Relaxed structures: LiO3

Films of LiO3 with (100) faces were cut to different thicknesses. Each has the bulk's composition, and bare surfaces. The in-plane lattice was held at the bulk's, and all atoms relaxed.

LiO3 (Imm2), relaxed in r2SCAN+rVV10 (our DFT code):
{"group": "Imm2", "cell": {"a": 2.7, "b": 4.966, "c": 5.429}, "sites": [["Li", "2a", 0, 0, 0.0044], ["O", "2a", 0, 0, 0.4971], ["O", "4d", 0, 0.2215, 0.3562]]}

LiO3 (Imm2), relaxed in LDA (SIESTA):
{"group": "Imm2", "cell": {"a": 2.634, "b": 4.929, "c": 5.336}, "sites": [["Li", "2a", 0, 0, 0.0058], ["O", "2a", 0, 0, 0.499], ["O", "4d", 0, 0.2236, 0.3545]]}

The (100) surface of LiO3 (Imm2), 4.1 Å film, relaxed in r2SCAN (our DFT code):
12
Lattice="4.9777 0 0 0 5.4889 0 0 0 15.7226" pbc="T T F"
O 2.489 0.08 6.623
O 1.39 0.838 6.588
O 3.588 0.838 6.588
Li 2.489 2.556 6.654
Li 0 0.005 7.861
O 0 2.757 7.861
O 1.116 3.524 7.861
O 3.861 3.524 7.861
O 2.489 0.08 9.1
O 1.39 0.838 9.134
O 3.588 0.838 9.134
Li 2.489 2.556 9.068

The (100) surface of LiO3 (Imm2), 4.1 Å film, relaxed in PBEsol (our DFT code):
12
Lattice="4.9745 0 0 0 5.5326 0 0 0 15.7226" pbc="T T F"
O 2.487 0.088 6.631
O 1.387 0.847 6.596
O 3.587 0.847 6.596
Li 2.487 2.562 6.662
Li 0 0.014 7.861
O 0 2.784 7.861
O 1.119 3.548 7.861
O 3.856 3.548 7.861
O 2.487 0.088 9.092
O 1.387 0.847 9.127
O 3.587 0.847 9.127
Li 2.487 2.562 9.061

The (100) surface of LiO3 (Imm2), 4.1 Å film, relaxed in r2SCAN+rVV10 (our DFT code):
12
Lattice="4.9657 0 0 0 5.4296 0 0 0 15.7226" pbc="T T F"
O 2.483 0.068 6.625
O 1.384 0.827 6.59
O 3.581 0.827 6.59
Li 2.483 2.545 6.654
O 0 2.721 7.861
O 1.115 3.492 7.861
O 3.851 3.492 7.861
Li 0 5.427 7.861
O 2.483 0.068 9.098
O 1.384 0.827 9.133
O 3.581 0.827 9.133
Li 2.483 2.545 9.069

The (100) surface of LiO3 (Imm2), 4.1 Å film, relaxed in LDA (SIESTA):
12
Lattice="4.9294 0 0 0 5.3358 0 0 0 15.7226" pbc="T T F"
O 1.361 0.811 6.624
O 3.568 0.811 6.624
O 2.465 0.047 6.675
Li 2.465 2.51 6.654
O 0 2.673 7.861
O 1.116 3.45 7.861
O 3.814 3.45 7.861
Li 0 5.323 7.861
O 2.465 0.047 9.048
O 1.361 0.811 9.099
O 3.568 0.811 9.099
Li 2.465 2.51 9.069

The (100) surface of LiO3 (Imm2), 5.4 Å film, relaxed in r2SCAN (our DFT code):
16
Lattice="4.9777 0 0 0 5.4889 0 0 0 17.0839" pbc="T T F"
O 2.489 0.09 6.623
O 1.394 0.846 6.58
O 3.584 0.846 6.58
Li 2.489 2.533 6.931
Li 0 5.437 7.62
O 0 2.772 8.04
O 1.103 3.542 7.965
O 3.874 3.542 7.965
O 2.489 0.027 9.044
O 1.386 0.798 9.119
O 3.592 0.798 9.119
Li 2.489 2.692 9.464
Li 0 5.278 10.152
O 0 2.834 10.461
O 1.095 3.591 10.504
O 3.882 3.591 10.504

The (100) surface of LiO3 (Imm2), 5.4 Å film, relaxed in PBEsol (our DFT code):
16
Lattice="4.9745 0 0 0 5.5326 0 0 0 17.0839" pbc="T T F"
O 2.487 0.099 6.616
O 1.391 0.855 6.578
O 3.584 0.855 6.578
Li 2.487 2.539 6.964
Li 0 5.478 7.601
O 1.105 3.569 7.983
O 3.87 3.569 7.983
O 0 2.799 8.054
O 2.487 0.033 9.03
O 1.383 0.803 9.101
O 3.592 0.803 9.101
Li 2.487 2.712 9.483
Li 0 5.305 10.12
O 0 2.865 10.468
O 1.096 3.622 10.506
O 3.878 3.622 10.506

The (100) surface of LiO3 (Imm2), 5.4 Å film, relaxed in r2SCAN+rVV10 (our DFT code):
16
Lattice="4.9657 0 0 0 5.4296 0 0 0 17.0839" pbc="T T F"
O 2.483 0.078 6.633
O 1.388 0.834 6.585
O 3.578 0.834 6.585
Li 2.483 2.522 6.918
Li 0 5.378 7.637
O 0 2.735 8.041
O 1.102 3.507 7.967
O 3.863 3.507 7.967
O 2.483 0.021 9.043
O 1.381 0.792 9.117
O 3.585 0.792 9.117
Li 2.483 2.663 9.446
Li 0 5.237 10.166
O 0 2.793 10.45
O 1.095 3.549 10.499
O 3.871 3.549 10.499

The (100) surface of LiO3 (Imm2), 5.4 Å film, relaxed in LDA (SIESTA):
16
Lattice="4.9294 0 0 0 5.3358 0 0 0 17.0839" pbc="T T F"
O 1.366 0.82 6.617
O 3.563 0.82 6.617
O 2.465 0.058 6.671
Li 2.465 2.478 6.966
Li 0 5.267 7.63
O 1.104 3.466 8.007
O 3.825 3.466 8.007
O 0 2.685 8.068
O 2.465 0.018 9.015
O 1.36 0.798 9.077
O 3.569 0.798 9.077
Li 2.465 2.599 9.454
Li 0 5.146 10.118
O 0 2.726 10.413
O 1.099 3.488 10.466
O 3.831 3.488 10.466

The (100) surface of LiO3 (Imm2), 6.8 Å film, relaxed in r2SCAN (our DFT code):
20
Lattice="4.9777 0 0 0 5.4889 0 0 0 18.4452" pbc="T T F"
O 2.489 0.066 6.567
O 1.387 0.824 6.552
O 3.591 0.824 6.552
Li 2.489 2.512 6.768
Li 0 5.484 7.772
O 1.104 3.526 7.906
O 3.874 3.526 7.906
O 0 2.769 8.03
O 2.489 0.05 9.223
O 1.389 0.814 9.223
O 3.589 0.814 9.223
Li 2.489 2.789 9.223
O 0 2.769 10.416
O 1.104 3.526 10.539
O 3.874 3.526 10.539
Li 0 5.484 10.674
Li 2.489 2.512 11.677
O 2.489 0.066 11.878
O 1.387 0.824 11.893
O 3.591 0.824 11.893

The (100) surface of LiO3 (Imm2), 6.8 Å film, relaxed in PBEsol (our DFT code):
20
Lattice="4.9745 0 0 0 5.5326 0 0 0 18.4452" pbc="T T F"
O 2.487 0.073 6.571
O 1.385 0.831 6.559
O 3.59 0.831 6.559
Li 2.487 2.521 6.787
Li 0 5.529 7.773
O 1.105 3.551 7.912
O 3.869 3.551 7.912
O 0 2.795 8.034
O 2.487 0.059 9.223
O 1.386 0.822 9.223
O 3.588 0.822 9.223
Li 2.487 2.808 9.223
O 0 2.795 10.411
O 1.105 3.551 10.533
O 3.869 3.551 10.533
Li 0 5.529 10.672
Li 2.487 2.521 11.659
O 2.487 0.073 11.874
O 1.385 0.831 11.886
O 3.59 0.831 11.886

The (100) surface of LiO3 (Imm2), 6.8 Å film, relaxed in r2SCAN+rVV10 (our DFT code):
20
Lattice="4.9657 0 0 0 5.4296 0 0 0 18.4452" pbc="T T F"
O 2.483 0.056 6.585
O 1.382 0.815 6.565
O 3.584 0.815 6.565
Li 2.483 2.505 6.768
Li 0 5.423 7.785
O 1.102 3.493 7.915
O 3.863 3.493 7.915
O 0 2.733 8.034
O 2.483 0.041 9.223
O 1.384 0.806 9.223
O 3.581 0.806 9.223
Li 2.483 2.745 9.223
O 0 2.733 10.411
O 1.102 3.493 10.53
O 3.863 3.493 10.53
Li 0 5.423 10.661
Li 2.483 2.505 11.677
O 2.483 0.056 11.86
O 1.382 0.815 11.88
O 3.584 0.815 11.88

The (100) surface of LiO3 (Imm2), 6.8 Å film, relaxed in LDA (SIESTA):
20
Lattice="4.9294 0 0 0 5.3358 0 0 0 18.4452" pbc="T T F"
O 1.359 0.797 6.63
O 3.571 0.797 6.63
O 2.465 0.033 6.668
Li 2.465 2.474 6.804
Li 0 5.323 7.822
O 1.104 3.45 7.963
O 3.825 3.45 7.963
O 0 2.682 8.067
O 2.465 0.032 9.223
O 1.363 0.805 9.223
O 3.567 0.805 9.223
Li 2.465 2.666 9.223
O 0 2.682 10.378
O 1.104 3.45 10.482
O 3.825 3.45 10.482
Li 0 5.323 10.624
Li 2.465 2.474 11.641
O 2.465 0.033 11.777
O 1.359 0.797 11.816
O 3.571 0.797 11.816

The (100) surface of LiO3 (Imm2), 8.2 Å film, relaxed in r2SCAN (our DFT code):
24
Lattice="4.9777 0 0 0 5.4889 0 0 0 19.8065" pbc="T T F"
O 2.489 0.05 6.508
O 1.391 0.803 6.517
O 3.587 0.803 6.517
Li 2.489 2.485 6.869
Li 0 5.404 7.663
O 1.109 3.53 7.891
O 3.869 3.53 7.891
O 0 2.761 7.978
O 1.39 0.829 9.145
O 3.588 0.829 9.145
O 2.489 0.067 9.186
Li 2.489 2.831 9.375
Li 0 0.086 10.432
O 0 2.812 10.62
O 1.099 3.574 10.661
O 3.879 3.574 10.661
O 2.489 0.017 11.829
O 1.38 0.786 11.916
O 3.598 0.786 11.916
Li 2.489 2.66 12.144
Li 0 5.23 12.937
O 0 2.795 13.299
O 1.098 3.548 13.29
O 3.88 3.548 13.29

The (100) surface of LiO3 (Imm2), 8.2 Å film, relaxed in PBEsol (our DFT code):
24
Lattice="4.9745 0 0 0 5.5326 0 0 0 19.8065" pbc="T T F"
O 2.487 0.053 6.504
O 1.388 0.806 6.518
O 3.586 0.806 6.518
Li 2.487 2.482 6.905
Li 0 5.442 7.648
O 1.11 3.557 7.899
O 3.864 3.557 7.899
O 0 2.79 7.987
O 1.387 0.841 9.129
O 3.587 0.841 9.129
O 2.487 0.079 9.172
Li 2.487 2.862 9.397
Li 0 0.095 10.409
O 0 2.845 10.635
O 1.1 3.607 10.677
O 3.874 3.607 10.677
O 2.487 0.024 11.819
O 1.377 0.791 11.908
O 3.597 0.791 11.908
Li 2.487 2.675 12.159
Li 0 5.248 12.902
O 0 2.819 13.303
O 1.099 3.572 13.289
O 3.876 3.572 13.289

The (100) surface of LiO3 (Imm2), 8.2 Å film, relaxed in r2SCAN+rVV10 (our DFT code):
24
Lattice="4.9657 0 0 0 5.4296 0 0 0 19.8065" pbc="T T F"
O 2.483 0.044 6.529
O 1.385 0.797 6.534
O 3.581 0.797 6.534
Li 2.483 2.48 6.867
Li 0 5.354 7.69
O 1.108 3.495 7.91
O 3.858 3.495 7.91
O 0 2.725 7.995
O 2.483 0.056 9.199
O 1.385 0.819 9.159
O 3.581 0.819 9.159
Li 2.483 2.783 9.37
Li 0 0.069 10.436
O 0 2.771 10.608
O 1.098 3.534 10.647
O 3.868 3.534 10.647
O 2.483 0.01 11.811
O 1.375 0.781 11.897
O 3.591 0.781 11.897
Li 2.483 2.639 12.117
Li 0 5.195 12.94
O 0 2.759 13.278
O 1.098 3.512 13.273
O 3.868 3.512 13.273

The (100) surface of LiO3 (Imm2), 8.2 Å film, relaxed in LDA (SIESTA):
24
Lattice="4.9294 0 0 0 5.3358 0 0 0 19.8065" pbc="T T F"
O 2.465 0.019 6.618
O 1.362 0.779 6.605
O 3.567 0.779 6.605
Li 2.465 2.432 6.946
Li 0 5.251 7.722
O 1.109 3.451 7.981
O 3.82 3.451 7.981
O 0 2.673 8.061
O 2.465 0.051 9.191
O 1.364 0.823 9.154
O 3.565 0.823 9.154
Li 2.465 2.726 9.41
Li 0 0.059 10.397
O 0 2.719 10.615
O 1.1 3.491 10.653
O 3.829 3.491 10.653
O 2.465 0.005 11.746
O 1.355 0.783 11.826
O 3.574 0.783 11.826
Li 2.465 2.583 12.085
Li 0 5.1 12.86
O 0 2.687 13.189
O 1.102 3.446 13.202
O 3.827 3.446 13.202
